Relaxed structures: SrTiO3

A uniaxial stress strained SrTiO3 along [001]. Positive strain is tensile. The atoms and the rest of the lattice relaxed, so that the only stress is the imposed one.

SrTiO3 (Pm-3m), -2% uniaxial strain along [001], relaxed in PBEsol (VASP):
{"group": "P4/mmm", "cell": {"a": 3.915, "c": 3.818}, "sites": [["O", "1c", 0.5, 0.5, 0], ["O", "2e", 0, 0.5, 0.5], ["Sr", "1a", 0, 0, 0], ["Ti", "1d", 0.5, 0.5, 0.5]]}

SrTiO3 (Pm-3m), -3% uniaxial strain along [001], relaxed in PBEsol (VASP):
{"group": "P4/mmm", "cell": {"a": 3.924, "c": 3.779}, "sites": [["O", "1c", 0.5, 0.5, 0], ["O", "2e", 0, 0.5, 0.5], ["Sr", "1a", 0, 0, 0], ["Ti", "1d", 0.5, 0.5, 0.5]]}

SrTiO3 (Pm-3m), -3% uniaxial strain along [001], other dimensions held, relaxed in PBEsol (VASP):
{"group": "P4/mmm", "cell": {"a": 3.896, "c": 3.779}, "sites": [["O", "1c", 0.5, 0.5, 0], ["O", "2e", 0, 0.5, 0.5], ["Sr", "1a", 0, 0, 0], ["Ti", "1d", 0.5, 0.5, 0.5]]}
